Relaxed structures: Au3Cu5Sn8

One point defect at a time was put into Au3Cu5Sn8: Au-on-Sn antisite (site 4 of 4); H interstitial. The perfect cell has 48 atoms. Its lattice was held, and the atoms relaxed.

Au3Cu5Sn8 (P-3m1), relaxed in r2SCAN:
{"group": "P-3m1", "cell": {"a": 4.226, "c": 20.823}, "sites": [["Au", "1b", 0, 0, 0.5], ["Au", "2c", 0, 0, 0.2457], ["Cu", "1a", 0, 0, 0], ["Cu", "2c", 0, 0, 0.1182], ["Cu", "2c", 0, 0, 0.3728], ["Sn", "2d", "1/3", "2/3", 0.1758], ["Sn", "2d", "1/3", "2/3", 0.4309], ["Sn", "2d", "1/3", "2/3", 0.6851], ["Sn", "2d", "1/3", "2/3", 0.9412]]}

A neutral Au-on-Sn antisite (site 4 of 4) in Au3Cu5Sn8 (P-3m1), 48-atom cell, relaxed in r2SCAN:
{"group": "P31m", "cell": {"a": 7.32, "c": 20.823}, "sites": [["Au", "1a", 0, 0, 0.4192], ["Au", "3c", 0, 0.6638, 0.2464], ["Au", "3c", 0, 0.6677, 0.7542], ["Au", "3c", 0, 0.674, 0.4991], ["Cu", "3c", 0, 0.6599, 0.3729], ["Cu", "3c", 0, 0.6634, 0.6267], ["Cu", "3c", 0, 0.6665, 0.0002], ["Cu", "3c", 0, 0.6667, 0.8819], ["Cu", "3c", 0, 0.6668, 0.1187], ["Sn", "1a", 0, 0, 0.1774], ["Sn", "1a", 0, 0, 0.6836], ["Sn", "1a", 0, 0, 0.941], ["Sn", "2b", "1/3", "2/3", 0.1769], ["Sn", "2b", "1/3", "2/3", 0.4324], ["Sn", "2b", "1/3", "2/3", 0.6846], ["Sn", "2b", "1/3", "2/3", 0.9414], ["Sn", "3c", 0, 0.3257, 0.3183], ["Sn", "3c", 0, 0.3328, 0.5672], ["Sn", "3c", 0, "1/3", 0.0596], ["Sn", "3c", 0, 0.3334, 0.8241]]}

A neutral Au-on-Sn antisite (site 4 of 4) in Au3Cu5Sn8 (P-3m1), 48-atom cell, relaxed in PBEsol:
{"group": "P31m", "cell": {"a": 7.284, "c": 20.677}, "sites": [["Au", "1a", 0, 0, 0.5803], ["Au", "3c", 0, 0.3235, 0.501], ["Au", "3c", 0, 0.3319, 0.246], ["Au", "3c", 0, 0.3368, 0.7535], ["Cu", "3c", 0, 0.3331, 0.8811], ["Cu", "3c", 0, 0.3334, 0.1183], ["Cu", "3c", 0, 0.3336, 0.9998], ["Cu", "3c", 0, 0.3361, 0.3735], ["Cu", "3c", 0, 0.3404, 0.627], ["Sn", "1a", 0, 0, 0.0589], ["Sn", "1a", 0, 0, 0.3165], ["Sn", "1a", 0, 0, 0.8222], ["Sn", "2b", "1/3", "2/3", 0.0586], ["Sn", "2b", "1/3", "2/3", 0.315], ["Sn", "2b", "1/3", "2/3", 0.5671], ["Sn", "2b", "1/3", "2/3", 0.8229], ["Sn", "3c", 0, 0.6653, 0.4331], ["Sn", "3c", 0, 0.6665, 0.1761], ["Sn", "3c", 0, 0.6667, 0.9405], ["Sn", "3c", 0, 0.6749, 0.6816]]}

A neutral H interstitial in Au3Cu5Sn8 (P-3m1), 48-atom cell, relaxed in r2SCAN:
49
Lattice="6.3397 3.6602 0 6.3397 -3.6602 0 0 0 -20.8227" pbc="T T T"
Sn 2.107 1.174 -19.603
Sn 6.331 1.173 -19.617
Sn 10.56 1.173 -19.614
Cu 4.218 -0.055 -18.377
Cu 8.429 -0.056 -18.377
Cu 6.314 3.607 -18.373
Sn 6.312 -1.28 -17.183
Sn 4.198 2.396 -17.197
Sn 8.398 2.365 -17.208
Au 4.102 -0.091 -15.753
Au 8.435 -0.078 -15.722
Au 6.327 3.641 -15.711
Sn 6.223 1.165 -14.462
Sn 10.557 1.179 -14.271
Sn 2.1 1.175 -14.23
Cu 4.25 -0.039 -13.062
Cu 8.462 -0.023 -13.058
Cu 6.338 3.657 -13.062
H 7.593 1.385 -13.034
Sn 4.27 2.426 -11.886
Sn 6.379 -1.24 -11.839
Sn 2.224 -1.149 -11.674
Au 0.03 -0.006 -10.412
Au 8.536 -0.023 -10.396
Au 4.368 0.061 -10.367
Sn 4.299 -2.447 -8.956
Sn 2.172 1.219 -8.945
Sn 6.437 1.228 -8.929
Cu 0.066 -0.003 -7.752
Cu 4.283 -0.021 -7.746
Cu 8.519 -0.008 -7.746
Sn 4.274 2.422 -6.558
Sn 2.162 -1.236 -6.537
Sn 6.387 -1.239 -6.54
Au 4.265 -0.015 -5.104
Au 8.49 -0.029 -5.106
Au 6.371 3.629 -5.108
Sn 2.137 1.19 -3.651
Sn 10.593 1.189 -3.657
Sn 6.368 1.191 -3.644
Cu 4.247 -0.037 -2.462
Cu 8.473 -0.033 -2.461
Cu 6.358 3.631 -2.461
Sn 6.354 -1.257 -1.226
Sn 4.239 2.407 -1.233
Sn 8.468 2.405 -1.233
Cu 4.227 -0.039 -0.009
Cu 8.461 -0.042 -0.009
Cu 6.349 3.62 -0.007

A neutral H interstitial in Au3Cu5Sn8 (P-3m1), 48-atom cell, relaxed in PBEsol:
49
Lattice="6.3081 3.642 0 6.3081 -3.642 0 0 0 -20.6769" pbc="T T T"
Sn 2.097 1.17 -19.468
Sn 6.3 1.169 -19.484
Sn 10.507 1.169 -19.477
Cu 8.387 -0.054 -18.246
Cu 4.196 -0.049 -18.247
Cu 6.283 3.592 -18.242
Sn 6.282 -1.266 -17.061
Sn 4.179 2.386 -17.07
Sn 8.356 2.356 -17.086
Au 4.079 -0.096 -15.641
Au 8.401 -0.073 -15.608
Au 6.295 3.633 -15.601
Sn 6.191 1.156 -14.384
Sn 10.505 1.171 -14.163
Sn 2.091 1.173 -14.136
Cu 4.23 -0.038 -12.972
Cu 8.412 -0.015 -12.964
Cu 6.322 3.611 -12.971
H 7.49 1.36 -12.895
Sn 6.349 -1.241 -11.761
Sn 4.246 2.414 -11.801
Sn 2.222 -1.144 -11.584
Au 0.027 -0.009 -10.339
Au 8.492 -0.03 -10.323
Au 4.355 0.061 -10.299
Sn 4.275 -2.432 -8.9
Sn 2.161 1.207 -8.891
Sn 6.41 1.222 -8.871
Cu 0.066 -0.003 -7.699
Cu 4.262 -0.02 -7.694
Cu 8.478 -0.01 -7.693
Sn 2.153 -1.229 -6.485
Sn 6.356 -1.232 -6.492
Sn 4.254 2.411 -6.508
Au 4.248 -0.013 -5.071
Au 8.449 -0.028 -5.072
Au 6.34 3.613 -5.075
Sn 2.129 1.185 -3.631
Sn 6.338 1.187 -3.622
Sn 10.543 1.186 -3.636
Cu 4.227 -0.035 -2.447
Cu 8.433 -0.032 -2.447
Cu 6.328 3.614 -2.447
Sn 6.323 -1.25 -1.218
Sn 4.219 2.396 -1.224
Sn 8.427 2.394 -1.224
Cu 4.206 -0.038 -0.01
Cu 8.42 -0.04 -0.009
Cu 6.317 3.603 -0.007
